Relaxed structures: TiWN2

In TiWN2, every Ti atom was replaced by Zr or Ru. Each began in the structure of TiWN2, and the atoms and the lattice relaxed within its symmetry.

RuWN2 (R-3m), held on the lattice of TiWN2, relaxed in PBEsol (VASP):
{"group": "R-3m", "cell": {"a": 2.98, "c": 15.021}, "sites": [["N", "6c", 0, 0, 0.2488], ["Ru", "3b", 0, 0, 0.5], ["W", "3a", 0, 0, 0]]}
